Relaxed structures: BaPtSi3

In BaPtSi3, one Pt atom in 5 was replaced by Pd, Ag or Au. All runs used one cell of 25 atoms, in which the atoms and the lattice relaxed.

BaPtSi3 (I4mm), relaxed in r2SCAN+rVV10:
{"group": "I4mm", "cell": {"a": 4.415, "c": 10.019}, "sites": [["Ba", "2a", 0, 0, 0.3983], ["Pt", "2a", 0, 0, 0.7506], ["Si", "2a", 0, 0, 0.0063], ["Si", "4b", 0, 0.5, 0.143]]}

Pd substituting for Pt in BaPtSi3 (I4mm), 1 in 5, relaxed in r2SCAN:
{"group": "I4", "cell": {"a": 9.901, "c": 10.087}, "sites": [["Ba", "2a", 0, 0, 0.0017], ["Ba", "8c", 0.0993, 0.7018, 0.5022], ["Pd", "2a", 0, 0, 0.6517], ["Pt", "8c", 0.1, 0.6994, 0.1498], ["Si", "2a", 0, 0, 0.3846], ["Si", "4b", 0, 0.5, 0.2573], ["Si", "8c", 0.099, 0.6998, 0.8941], ["Si", "8c", 0.1005, 0.2008, 0.2553], ["Si", "8c", 0.1009, 0.2015, 0.7589]]}

Pd substituting for Pt in BaPtSi3 (I4mm), 1 in 5, relaxed in PBEsol:
{"group": "I4", "cell": {"a": 9.817, "c": 9.958}, "sites": [["Ba", "2a", 0, 0, 0.0009], ["Ba", "8c", 0.0997, 0.701, 0.5013], ["Pd", "2a", 0, 0, 0.6482], ["Pt", "8c", 0.1001, 0.6996, 0.1482], ["Si", "2a", 0, 0, 0.3899], ["Si", "4b", 0, 0.5, 0.2576], ["Si", "8c", 0.0994, 0.6998, 0.8959], ["Si", "8c", 0.1003, 0.2006, 0.2563], ["Si", "8c", 0.1004, 0.2006, 0.7583]]}

Pd substituting for Pt in BaPtSi3 (I4mm), 1 in 5, relaxed in r2SCAN+rVV10:
{"group": "I4", "cell": {"a": 9.871, "c": 10.043}, "sites": [["Ba", "2a", 0, 0, 0.0017], ["Ba", "8c", 0.0994, 0.7016, 0.5022], ["Pd", "2a", 0, 0, 0.6505], ["Pt", "8c", 0.1, 0.6994, 0.1491], ["Si", "2a", 0, 0, 0.386], ["Si", "4b", 0, 0.5, 0.2574], ["Si", "8c", 0.099, 0.6998, 0.8946], ["Si", "8c", 0.1004, 0.2007, 0.2556], ["Si", "8c", 0.1009, 0.2013, 0.7588]]}

Ag substituting for Pt in BaPtSi3 (I4mm), 1 in 5, relaxed in r2SCAN:
{"group": "I4", "cell": {"a": 9.963, "c": 10.083}, "sites": [["Ag", "2a", 0, 0, 0.6484], ["Ba", "2a", 0, 0, 0.9991], ["Ba", "8c", 0.0975, 0.7035, 0.5041], ["Pt", "8c", 0.0981, 0.6998, 0.1492], ["Si", "2a", 0, 0, 0.3742], ["Si", "4b", 0, 0.5, 0.2572], ["Si", "8c", 0.0979, 0.6992, 0.8942], ["Si", "8c", 0.1016, 0.2013, 0.2536], ["Si", "8c", 0.1063, 0.2102, 0.7634]]}

Ag substituting for Pt in BaPtSi3 (I4mm), 1 in 5, relaxed in PBEsol:
{"group": "I4", "cell": {"a": 9.872, "c": 9.957}, "sites": [["Ag", "2a", 0, 0, 0.6453], ["Ba", "2a", 0, 0, 0.9992], ["Ba", "8c", 0.0981, 0.7025, 0.5028], ["Pt", "8c", 0.0985, 0.6998, 0.1478], ["Si", "2a", 0, 0, 0.3786], ["Si", "4b", 0, 0.5, 0.2575], ["Si", "8c", 0.0985, 0.6992, 0.8959], ["Si", "8c", 0.1016, 0.2017, 0.2547], ["Si", "8c", 0.1048, 0.2079, 0.7628]]}

Ag substituting for Pt in BaPtSi3 (I4mm), 1 in 5, relaxed in r2SCAN+rVV10:
{"group": "I4", "cell": {"a": 9.93, "c": 10.041}, "sites": [["Ag", "2a", 0, 0, 0.6474], ["Ba", "2a", 0, 0, 0.9993], ["Ba", "8c", 0.0976, 0.7033, 0.504], ["Pt", "8c", 0.0981, 0.6998, 0.1486], ["Si", "2a", 0, 0, 0.3754], ["Si", "4b", 0, 0.5, 0.2573], ["Si", "8c", 0.098, 0.6992, 0.8946], ["Si", "8c", 0.1016, 0.2014, 0.2539], ["Si", "8c", 0.106, 0.2096, 0.7633]]}

Au substituting for Pt in BaPtSi3 (I4mm), 1 in 5, relaxed in r2SCAN:
{"group": "I4", "cell": {"a": 9.95, "c": 10.063}, "sites": [["Au", "2a", 0, 0, 0.6516], ["Ba", "2a", 0, 0, 0], ["Ba", "8c", 0.0981, 0.7024, 0.5032], ["Pt", "8c", 0.0985, 0.7, 0.1493], ["Si", "2a", 0, 0, 0.3802], ["Si", "4b", 0, 0.5, 0.2571], ["Si", "8c", 0.0987, 0.6995, 0.8933], ["Si", "8c", 0.1011, 0.2008, 0.2548], ["Si", "8c", 0.1046, 0.2079, 0.7614]]}

Au substituting for Pt in BaPtSi3 (I4mm), 1 in 5, relaxed in PBEsol:
{"group": "I4", "cell": {"a": 9.866, "c": 9.938}, "sites": [["Au", "2a", 0, 0, 0.6477], ["Ba", "2a", 0, 0, 0.9995], ["Ba", "8c", 0.0985, 0.7017, 0.5022], ["Pt", "8c", 0.0987, 0.7001, 0.1478], ["Si", "2a", 0, 0, 0.3841], ["Si", "4b", 0, 0.5, 0.2573], ["Si", "8c", 0.099, 0.6995, 0.8952], ["Si", "8c", 0.101, 0.2009, 0.2556], ["Si", "8c", 0.1038, 0.2066, 0.7613]]}

Au substituting for Pt in BaPtSi3 (I4mm), 1 in 5, relaxed in r2SCAN+rVV10:
{"group": "I4", "cell": {"a": 9.919, "c": 10.02}, "sites": [["Au", "2a", 0, 0, 0.6503], ["Ba", "2a", 0, 0, 0], ["Ba", "8c", 0.0982, 0.7022, 0.5032], ["Pt", "8c", 0.0986, 0.7001, 0.1486], ["Si", "2a", 0, 0, 0.3814], ["Si", "4b", 0, 0.5, 0.2571], ["Si", "8c", 0.0988, 0.6995, 0.8938], ["Si", "8c", 0.101, 0.2008, 0.255], ["Si", "8c", 0.1045, 0.2075, 0.7614]]}
